Computed properties of Nb4SeS (Imma)

This crystal was derived from Nb2Se (P4/nmm) by replacing 50% of the Se by S in an ordered pattern.

Method
The geometry is from r2SCAN+D3(BJ) (our DFT code, 500 eV cutoff) under symmetry constraints. Values from the hybrid HSE06+D3(BJ) (our DFT code) and rVV10 (our DFT code) follow a separate relaxation.

Computing times, on virtual CPUs of a shared AMD EPYC server
Method | k-points | One run
r2SCAN+D3(BJ) (our DFT code) | 7×7×7 | 2.1 min on 1 CPU
r2SCAN+D3(BJ) (GPAW) | 7×7×7 | not given
rVV10 (our DFT code) | 7×7×7 | 83 s on 1 CPU
MS-PBEl (VASP) | 7×7×7 | not given
r2SCAN (our DFT code) | 7×7×7 | 80 s on 1 CPU
HSE06+D3(BJ) (our DFT code) | 7×7×7 | 3 min on 12 CPUs
One run is the wall time to compute the 12-atom cell from scratch, at fixed geometry with those k-points, plus any analysis of its bands, orbitals and charges, which differs between methods.

The formation energy's elemental references include the S8 molecule. HSE06+D3(BJ) (our DFT code): In tests on layered crystals, this functional made a layer's own lattice about 1% too small, and put the layers about 3% too close. HSE06+D3(BJ) tends to make a metal's bands too wide and its moments too large, so a GGA is often nearer to measurement. The density of states is a broadened average over interpolated bands, and can be 20% or more from the value at the Fermi level itself. The k-mesh alone can make changes of about 3% in the density of states, so its trend here is hardly resolved.

Structure
The crystal is orthorhombic (Imma). Its primitive cell in fractional coordinates:
a, b, c = 4.746, 4.736, 10.162 Å; α, β, γ = 103.48°, 103.5°, 90°
S 0.926 0.926 0.3521
S 0.574 0.074 0.6479
Se 0.4386 0.4386 0.3772
Se 0.0614 0.5614 0.6228
Nb 0.7889 0.7889 0.0778
Nb 0.29 0.29 0.08
Nb 0.7111 0.2111 0.9222
Nb 0.21 0.71 0.92
Nb 0.1219 0.1219 0.7439
Nb 0.6222 0.6222 0.7443
Nb 0.3781 0.8781 0.2561
Nb 0.8778 0.3778 0.2557

Stability
Its r2SCAN+D3(BJ) energy of mixing from Nb2Se and Nb2S in the P4/nmm structure is +7 meV/atom.

Properties
Property | r2SCAN+D3(BJ) | HSE06+D3(BJ) | rVV10
Formation energy (eV/atom) | −0.723 | −0.771 | −0.591
Volume per atom (Å³) | 17.97 | 16.57 | 19.08
Bulk modulus (GPa) | n/a | n/a | 77
Density of states within 0.4 eV of E_F (states/eV per atom) | 0.56 | 0.40 | 0.65

It has no band gap in r2SCAN+D3(BJ), and the states at the Fermi level are mainly Nb d. It has none in HSE06+D3(BJ) either. The tight-binding model GFN1-xTB disagrees on the density of states within 0.4 eV of E_F, giving 1.67 states/eV per atom.